Crystal record: Sc2SbBi (Pbcm)

The starting structure is a calculated one from the Open Quantum Materials Database.

We optimised the atoms and lattice with plane-wave r2SCAN in our DFT code, keeping the symmetry. We then ran the hybrid HSE06 (VASP) on the result. For comparison we relaxed it with PBEsol (our DFT code) and the machine-learned potential PET-OMat-S.

Computing times, on virtual CPUs of a shared AMD EPYC server
Method | k-points | One run
r2SCAN (our DFT code) | 4×4×4 | 74 s on 2 CPUs
r2SCAN (VASP) | 4×4×4 | not given
PBEsol (our DFT code) | 4×4×4 | 93 s on 1 CPU
r2SCAN+SOC (our DFT code) | 4×4×4 | 82 s on 6 CPUs
v2-sregTM (VASP) | 4×4×4 | not given
sX-LDA (VASP) | 2×2×3 | not given
HSE06 (VASP) | 4×4×4 | not given
PET-OMat-S | n/a | under 1 s on 1 CPU
One run is the wall time to compute the 16-atom cell from scratch, at fixed geometry with those k-points, plus any analysis of its bands, orbitals and charges, which differs between methods. HSE06 (VASP) takes its exact exchange from every second k-point along each axis.

HSE06 tends to make a metal's bands too wide and its moments too large, so a GGA is often nearer to measurement. The density of states is a broadened average over interpolated bands, and can be 20% or more from the value at the Fermi level itself.

data_Sc2SbBi
_symmetry_space_group_name_H-M 'Pbcm'
_symmetry_Int_Tables_number 57
_cell_length_a 8.414
_cell_length_b 7.284
_cell_length_c 7.001
_cell_angle_alpha 90
_cell_angle_beta 90
_cell_angle_gamma 90
loop_
_atom_site_label
_atom_site_fract_x
_atom_site_fract_y
_atom_site_fract_z
Sc1 0.1189 0.75 0
Sc2 0.3687 0.25 0
Sb1 0.1247 0.081 0.25
Bi1 0.6251 0.0859 0.25

Property | Method and value
Formation energy (eV/atom) | r2SCAN gives −1.000, PBEsol gives −0.856, PET-OMat-S gives −0.777
Volume per atom (Å³) | r2SCAN gives 26.81, PBEsol gives 25.85, PET-OMat-S gives 27.18
Bulk modulus (GPa) | PBEsol gives 68, PET-OMat-S gives 62
Density of states within 0.4 eV of E_F (states/eV per atom) | r2SCAN gives 0.24, HSE06 gives 0.15, PBEsol gives 0.30
Shear modulus (GPa) | PBEsol gives 38, PET-OMat-S gives 33
Debye temperature from elasticity (K) | PBEsol gives 265, PET-OMat-S gives 250
Highest phonon at Γ (cm⁻¹) | PBEsol gives 268, PET-OMat-S gives 254

It has no band gap in r2SCAN, and the states at the Fermi level are mainly Sc d. It has none in HSE06 either.

At 0 K, PBEsol finds no imaginary vibration at the zone centre.